Relaxed structures: Pd4Zn2InSn

In Pd4Zn2InSn, every In atom was replaced by Ga, Ag or Cd. Each began in the structure of Pd4Zn2InSn, and the atoms and the lattice relaxed within its symmetry.

Pd4Zn2InSn (P4/mmm), relaxed in PBEsol (our DFT code):
{"group": "P4/mmm", "cell": {"a": 4.463, "c": 6.254}, "sites": [["In", "1b", 0, 0, 0.5], ["Pd", "4i", 0, 0.5, 0.2469], ["Sn", "1c", 0.5, 0.5, 0], ["Zn", "1a", 0, 0, 0], ["Zn", "1d", 0.5, 0.5, 0.5]]}

Pd4Zn2InSn (P4/mmm), relaxed in GAM (VASP):
{"group": "P4/mmm", "cell": {"a": 4.572, "c": 6.409}, "sites": [["In", "1b", 0, 0, 0.5], ["Pd", "4i", 0, 0.5, 0.2464], ["Sn", "1c", 0.5, 0.5, 0], ["Zn", "1a", 0, 0, 0], ["Zn", "1d", 0.5, 0.5, 0.5]]}

Pd4Zn2InSn (P4/mmm), relaxed in r2SCAN+SOC (our DFT code):
{"group": "P4/mmm", "cell": {"a": 4.49, "c": 6.281}, "sites": [["In", "1b", 0, 0, 0.5], ["Pd", "4i", 0, 0.5, 0.2469], ["Sn", "1c", 0.5, 0.5, 0], ["Zn", "1a", 0, 0, 0], ["Zn", "1d", 0.5, 0.5, 0.5]]}

Pd4Zn2InSn (P4/mmm), relaxed in HSE06 (our DFT code):
{"group": "P4/mmm", "cell": {"a": 4.491, "c": 6.33}, "sites": [["In", "1b", 0, 0, 0.5], ["Pd", "4i", 0, 0.5, 0.2459], ["Sn", "1c", 0.5, 0.5, 0], ["Zn", "1a", 0, 0, 0], ["Zn", "1d", 0.5, 0.5, 0.5]]}

Pd4Zn2GaSn (P4/mmm), relaxed in PBEsol (our DFT code):
{"group": "P4/mmm", "cell": {"a": 4.259, "c": 6.539}, "sites": [["Ga", "1b", 0, 0, 0.5], ["Pd", "4i", 0, 0.5, 0.2658], ["Sn", "1c", 0.5, 0.5, 0], ["Zn", "1a", 0, 0, 0], ["Zn", "1d", 0.5, 0.5, 0.5]]}

Pd4Zn2GaSn (P4/mmm), relaxed in GAM (VASP):
{"group": "P4/mmm", "cell": {"a": 4.462, "c": 6.364}, "sites": [["Ga", "1b", 0, 0, 0.5], ["Pd", "4i", 0, 0.5, 0.2597], ["Sn", "1c", 0.5, 0.5, 0], ["Zn", "1a", 0, 0, 0], ["Zn", "1d", 0.5, 0.5, 0.5]]}

Pd4Zn2GaSn (P4/mmm), relaxed in r2SCAN+SOC (our DFT code):
{"group": "P4/mmm", "cell": {"a": 4.287, "c": 6.557}, "sites": [["Ga", "1b", 0, 0, 0.5], ["Pd", "4i", 0, 0.5, 0.2658], ["Sn", "1c", 0.5, 0.5, 0], ["Zn", "1a", 0, 0, 0], ["Zn", "1d", 0.5, 0.5, 0.5]]}

Pd4Zn2AgSn (P4/mmm), unstable to distortion according to a learned potential, relaxed in PBEsol (our DFT code):
{"group": "P4/mmm", "cell": {"a": 4.556, "c": 5.849}, "sites": [["Ag", "1b", 0, 0, 0.5], ["Pd", "4i", 0, 0.5, 0.2465], ["Sn", "1c", 0.5, 0.5, 0], ["Zn", "1a", 0, 0, 0], ["Zn", "1d", 0.5, 0.5, 0.5]]}

Pd4Zn2AgSn (P4/mmm), unstable to distortion according to a learned potential, relaxed in GAM (VASP) (doubtful: it relaxed to a cell whose proportions differ from the given one's by over 8%):
{"group": "P4/mmm", "cell": {"a": 4.529, "c": 6.435}, "sites": [["Ag", "1b", 0, 0, 0.5], ["Pd", "4i", 0, 0.5, 0.2433], ["Sn", "1c", 0.5, 0.5, 0], ["Zn", "1a", 0, 0, 0], ["Zn", "1d", 0.5, 0.5, 0.5]]}

Pd4Zn2AgSn (P4/mmm), unstable to distortion according to a learned potential, relaxed in r2SCAN+SOC (our DFT code):
{"group": "P4/mmm", "cell": {"a": 4.57, "c": 5.93}, "sites": [["Ag", "1b", 0, 0, 0.5], ["Pd", "4i", 0, 0.5, 0.2456], ["Sn", "1c", 0.5, 0.5, 0], ["Zn", "1a", 0, 0, 0], ["Zn", "1d", 0.5, 0.5, 0.5]]}

Pd4Zn2AgSn (P4/mmm), unstable to distortion according to a learned potential, relaxed in HSE06 (our DFT code):
{"group": "P4/mmm", "cell": {"a": 4.543, "c": 6.067}, "sites": [["Ag", "1b", 0, 0, 0.5], ["Pd", "4i", 0, 0.5, 0.2432], ["Sn", "1c", 0.5, 0.5, 0], ["Zn", "1a", 0, 0, 0], ["Zn", "1d", 0.5, 0.5, 0.5]]}

Pd4Zn2CdSn (P4/mmm), relaxed in PBEsol (our DFT code):
{"group": "P4/mmm", "cell": {"a": 4.382, "c": 6.434}, "sites": [["Cd", "1b", 0, 0, 0.5], ["Pd", "4i", 0, 0.5, 0.244], ["Sn", "1c", 0.5, 0.5, 0], ["Zn", "1a", 0, 0, 0], ["Zn", "1d", 0.5, 0.5, 0.5]]}

Pd4Zn2CdSn (P4/mmm), relaxed in GAM (VASP):
{"group": "P4/mmm", "cell": {"a": 4.541, "c": 6.492}, "sites": [["Cd", "1b", 0, 0, 0.5], ["Pd", "4i", 0, 0.5, 0.2428], ["Sn", "1c", 0.5, 0.5, 0], ["Zn", "1a", 0, 0, 0], ["Zn", "1d", 0.5, 0.5, 0.5]]}

Pd4Zn2CdSn (P4/mmm), relaxed in r2SCAN+SOC (our DFT code):
{"group": "P4/mmm", "cell": {"a": 4.421, "c": 6.438}, "sites": [["Cd", "1b", 0, 0, 0.5], ["Pd", "4i", 0, 0.5, 0.2437], ["Sn", "1c", 0.5, 0.5, 0], ["Zn", "1a", 0, 0, 0], ["Zn", "1d", 0.5, 0.5, 0.5]]}

Pd4Zn2CdSn (P4/mmm), relaxed in HSE06 (our DFT code):
{"group": "P4/mmm", "cell": {"a": 4.439, "c": 6.453}, "sites": [["Cd", "1b", 0, 0, 0.5], ["Pd", "4i", 0, 0.5, 0.2418], ["Sn", "1c", 0.5, 0.5, 0], ["Zn", "1a", 0, 0, 0], ["Zn", "1d", 0.5, 0.5, 0.5]]}

Pd4Zn2AgSn (P4/mmm), held on the lattice of Pd4Zn2InSn, relaxed in r2SCAN (our DFT code):
{"group": "P4/mmm", "cell": {"a": 4.49, "c": 6.285}, "sites": [["Ag", "1b", 0, 0, 0.5], ["Pd", "4i", 0, 0.5, 0.2436], ["Sn", "1c", 0.5, 0.5, 0], ["Zn", "1a", 0, 0, 0], ["Zn", "1d", 0.5, 0.5, 0.5]]}

Pd4Zn2AgSn (P4/mmm), held on the lattice of Pd4Zn2InSn, relaxed in PBEsol (our DFT code):
{"group": "P4/mmm", "cell": {"a": 4.463, "c": 6.254}, "sites": [["Ag", "1b", 0, 0, 0.5], ["Pd", "4i", 0, 0.5, 0.2445], ["Sn", "1c", 0.5, 0.5, 0], ["Zn", "1a", 0, 0, 0], ["Zn", "1d", 0.5, 0.5, 0.5]]}

Pd4Zn2AgSn (P4/mmm), held on the lattice of Pd4Zn2InSn, relaxed in GAM (VASP):
{"group": "P4/mmm", "cell": {"a": 4.571, "c": 6.409}, "sites": [["Ag", "1b", 0, 0, 0.5], ["Pd", "4i", 0, 0.5, 0.2432], ["Sn", "1c", 0.5, 0.5, 0], ["Zn", "1a", 0, 0, 0], ["Zn", "1d", 0.5, 0.5, 0.5]]}

Pd4Zn2AgSn (P4/mmm), held on the lattice of Pd4Zn2InSn, relaxed in r2SCAN+SOC (our DFT code):
{"group": "P4/mmm", "cell": {"a": 4.49, "c": 6.282}, "sites": [["Ag", "1b", 0, 0, 0.5], ["Pd", "4i", 0, 0.5, 0.2437], ["Sn", "1c", 0.5, 0.5, 0], ["Zn", "1a", 0, 0, 0], ["Zn", "1d", 0.5, 0.5, 0.5]]}

Pd4Zn2AgSn (P4/mmm), held on the lattice of Pd4Zn2InSn, relaxed in HSE06 (our DFT code):
{"group": "P4/mmm", "cell": {"a": 4.491, "c": 6.33}, "sites": [["Ag", "1b", 0, 0, 0.5], ["Pd", "4i", 0, 0.5, 0.2412], ["Sn", "1c", 0.5, 0.5, 0], ["Zn", "1a", 0, 0, 0], ["Zn", "1d", 0.5, 0.5, 0.5]]}
